Crystal record: Ba4CoAu (C2/m)

This crystal was built from Ba4PtPd (C2/m) by replacing Pd by Au, then replacing Pt by Co.

Our DFT code relaxed the cell in r2SCAN, with our DFT code's soft PAW datasets, plane waves to 500 eV, Gaussian smearing of 0.1 eV. A copy was also relaxed with the hybrid HSE06 (our DFT code) and PBEsol (our DFT code).

Computing times, on virtual CPUs of a shared AMD EPYC server
Method | k-points | One run
r2SCAN (our DFT code) | 8×5×8 | 2.3 min on 1 CPU
PBEsol (our DFT code) | 8×5×8 | 81 s on 1 CPU
r2SCAN (our DFT code, second run) | 8×5×8 | 2 min on 1 CPU
HSE06 (our DFT code) | 7×4×7 | 76 s on 8 CPUs
One run is the wall time to compute the 6-atom cell from scratch, at fixed geometry with those k-points, plus any analysis of its bands, orbitals and charges, which differs between methods.

The properties listed below are for a state with no moment on Co. HSE06 tends to make a metal's bands too wide and its moments too large, so a GGA is often nearer to measurement. The density of states is a broadened average over interpolated bands, and can be 20% or more from the value at the Fermi level itself. A review of the runs doubts the density of states from r2SCAN (our DFT code), r2SCAN (our DFT code, second run), PBEsol (our DFT code) and LDA (SIESTA), as the average over energy may be far from the value at the Fermi level itself, and can even change the other way.

The crystal is monoclinic (C2/m). Its primitive cell in extended XYZ format, in Å:
6
Lattice="0 4.5467 0 -3.6826 0 7.1185 8.3838 -2.2734 0.082" pbc="T T T"
Au 0 0 0
Ba -0.879 0 5.425
Ba 5.58 2.273 1.776
Ba 3.947 0 5.036
Ba 0.754 2.273 2.164
Co -1.841 2.273 3.559

At 0 K, PBEsol finds no imaginary vibration at the zone centre.

Property | Method and value
Formation energy (eV/atom) | r2SCAN gives −0.013, HSE06 gives 0.068, PBEsol gives −0.047
Volume per atom (Å³) | r2SCAN gives 45.45, HSE06 gives 46.01, PBEsol gives 41.63
Bulk modulus (GPa) | r2SCAN gives 12, PBEsol gives 14
Density of states at E_F (states/eV per atom) | r2SCAN gives 0.67, HSE06 gives 0.50, PBEsol gives 0.63
Shear modulus (GPa) | r2SCAN gives 5, PBEsol gives 6
Debye temperature from elasticity (K) | r2SCAN gives 92, PBEsol gives 100

It has no band gap in r2SCAN, and the states at the Fermi level are mainly Ba s, Co d and Ba d. It has none in HSE06 either. Local-orbital LDA in the program SIESTA disagrees on the volume per atom, giving 37.55 Å³.